Relaxed structures: SnGe3Se4

One point defect at a time was put into SnGe3Se4: Ge vacancy (site 1 of 3); Se vacancy (site 4 of 4). The perfect cell has 32 atoms. Its lattice was held, and the atoms relaxed.

A neutral Ge vacancy (site 1 of 3) in SnGe3Se4 (Pm), 32-atom cell, relaxed in rev-vdW-DF2 (VASP):
31
Lattice="8.8321 0 -0.0325 4.416 -7.9265 -0.0162 -4.3772 0 -11.1953" pbc="T T T"
Ge 4.959 -5.945 -9.69
Se 2.373 -3.899 -9.669
Ge 0.64 -1.977 -9.719
Ge 5.056 -1.986 -9.735
Se -2.043 -0.065 -9.653
Se 6.689 -7.881 -9.569
Se 6.689 -4.008 -9.569
Se 9.024 -5.945 -7.491
Se 4.499 -5.945 -7.186
Ge 2.79 -3.926 -7.201
Se 0.172 -2.018 -7.176
Se 4.588 -1.945 -7.192
Ge -1.627 -0.037 -7.185
Ge 7.374 -7.826 -7.006
Ge 7.374 -4.064 -7.006
Ge 10.409 -5.945 -4.424
Ge 6.042 -1.994 -4.256
Ge 6.06 -5.945 -4.185
Ge 1.626 -1.969 -4.239
Se 8.721 -3.954 -4.116
Se 4.305 -0.009 -4.1
Se 4.34 -7.918 -4.042
Se 4.34 -3.971 -4.042
Se 10.821 -5.945 -1.813
Se 2.015 -1.989 -1.665
Se 6.431 -1.975 -1.681
Se 6.434 -5.945 -1.638
Sn 8.355 -3.96 -1.263
Sn 12.749 -7.903 -1.244
Sn 3.917 -3.987 -1.211
Sn 3.939 -0.003 -1.247

A neutral Se vacancy (site 4 of 4) in SnGe3Se4 (Pm), 32-atom cell, relaxed in rev-vdW-DF2 (VASP):
31
Lattice="8.8321 0 -0.0325 4.416 -7.9265 -0.0162 -4.3772 0 -11.1953" pbc="T T T"
Ge 0.562 -5.945 -9.799
Ge 4.932 -2.02 -9.744
Ge 0.516 -1.943 -9.728
Se 6.532 -7.852 -9.538
Se 2.269 -3.961 -9.542
Se 6.532 -4.037 -9.538
Se -2.147 -0.003 -9.526
Ge 4.664 -5.945 -9.396
Se 8.872 -5.945 -7.327
Se 4.461 -2.034 -7.239
Se 0.045 -1.929 -7.223
Ge 3.088 -7.633 -7.105
Ge 3.088 -4.257 -7.105
Ge 7.155 -3.96 -7.018
Ge 2.739 -0.003 -7.002
Ge 1.705 -5.945 -4.269
Ge 6.136 -5.945 -4.291
Ge 1.701 -1.983 -4.275
Ge 6.118 -1.981 -4.291
Se 4.402 -7.908 -4.124
Se 4.402 -3.981 -4.124
Se 8.81 -3.964 -4.124
Se 4.394 0 -4.108
Se 6.515 -5.945 -1.75
Se 10.903 -5.945 -1.746
Se 2.086 -1.968 -1.717
Se 6.502 -1.995 -1.733
Sn 8.456 -7.912 -1.315
Sn 3.998 -3.961 -1.326
Sn 8.456 -3.978 -1.315
Sn -0.418 -0.002 -1.31
